Relaxed structures: Co2Ni

In Co2Ni, every Co atom was replaced by Ru, Rh, Ir or Pt. Each began in the structure of Co2Ni, and the atoms and the lattice relaxed within its symmetry.

Co2Ni (C2/m), spin-polarized, relaxed in PBEsol (VASP):
{"group": "C2/m", "cell": {"a": 7.767, "b": 3.458, "c": 4.895, "beta": 108.95}, "sites": [["Co", "2a", 0, 0, 0], ["Co", "2c", 0, 0, 0.5], ["Co", "4i", 0.1668, 0.5, 0.8343], ["Ni", "4i", 0.1664, 0.5, 0.333]]}

Ru2Ni (C2/m), relaxed in r2SCAN (VASP):
{"group": "C2/m", "cell": {"a": 8.315, "b": 3.678, "c": 5.244, "beta": 108.84}, "sites": [["Ni", "4i", 0.1646, 0.5, 0.3324], ["Ru", "2a", 0, 0, 0], ["Ru", "2c", 0, 0, 0.5], ["Ru", "4i", 0.1651, 0.5, 0.8298]]}

Ru2Ni (C2/m), relaxed in PBEsol (VASP):
{"group": "C2/m", "cell": {"a": 8.266, "b": 3.661, "c": 5.215, "beta": 108.75}, "sites": [["Ni", "4i", 0.1645, 0.5, 0.3315], ["Ru", "2a", 0, 0, 0], ["Ru", "2c", 0, 0, 0.5], ["Ru", "4i", 0.1654, 0.5, 0.8298]]}

Rh2Ni (C2/m), spin-polarized, relaxed in PBEsol (VASP):
{"group": "C2/m", "cell": {"a": 8.228, "b": 3.696, "c": 5.225, "beta": 108.01}, "sites": [["Ni", "4i", 0.1675, 0.5, 0.3363], ["Rh", "2a", 0, 0, 0], ["Rh", "2c", 0, 0, 0.5], ["Rh", "4i", 0.1671, 0.5, 0.8294]]}

Ir2Ni (C2/m), spin-polarized, relaxed in r2SCAN (VASP):
{"group": "C2/m", "cell": {"a": 8.369, "b": 3.762, "c": 5.317, "beta": 108.12}, "sites": [["Ir", "2a", 0, 0, 0], ["Ir", "2c", 0, 0, 0.5], ["Ir", "4i", 0.1666, 0.5, 0.8298], ["Ni", "4i", 0.1662, 0.5, 0.3362]]}

Ir2Ni (C2/m), spin-polarized, relaxed in PBEsol (VASP):
{"group": "C2/m", "cell": {"a": 8.311, "b": 3.741, "c": 5.269, "beta": 107.76}, "sites": [["Ir", "2a", 0, 0, 0], ["Ir", "2c", 0, 0, 0.5], ["Ir", "4i", 0.1675, 0.5, 0.8272], ["Ni", "4i", 0.1649, 0.5, 0.3323]]}

Pt2Ni (C2/m), spin-polarized, relaxed in r2SCAN (VASP):
{"group": "C2/m", "cell": {"a": 8.468, "b": 3.844, "c": 5.41, "beta": 107.44}, "sites": [["Ni", "4i", 0.1677, 0.5, 0.3357], ["Pt", "2a", 0, 0, 0], ["Pt", "2c", 0, 0, 0.5], ["Pt", "4i", 0.1672, 0.5, 0.8242]]}

Pt2Ni (C2/m), spin-polarized, relaxed in PBEsol (VASP):
{"group": "C2/m", "cell": {"a": 8.42, "b": 3.797, "c": 5.361, "beta": 107.43}, "sites": [["Ni", "4i", 0.1688, 0.5, 0.3365], ["Pt", "2a", 0, 0, 0], ["Pt", "2c", 0, 0, 0.5], ["Pt", "4i", 0.1676, 0.5, 0.8253]]}

Rh2Ni (C2/m), held on the lattice of Co2Ni, spin-polarized, relaxed in r2SCAN (VASP):
{"group": "C2/m", "cell": {"a": 7.838, "b": 3.519, "c": 4.922, "beta": 109.64}, "sites": [["Ni", "4i", 0.1697, 0.5, 0.3394], ["Rh", "2a", 0, 0, 0], ["Rh", "2c", 0, 0, 0.5], ["Rh", "4i", 0.1661, 0.5, 0.8293]]}

Rh2Ni (C2/m), held on the lattice of Co2Ni, spin-polarized, relaxed in PBEsol (VASP):
{"group": "C2/m", "cell": {"a": 7.767, "b": 3.458, "c": 4.895, "beta": 108.95}, "sites": [["Ni", "4i", 0.1686, 0.5, 0.3371], ["Rh", "2a", 0, 0, 0], ["Rh", "2c", 0, 0, 0.5], ["Rh", "4i", 0.1673, 0.5, 0.8277]]}
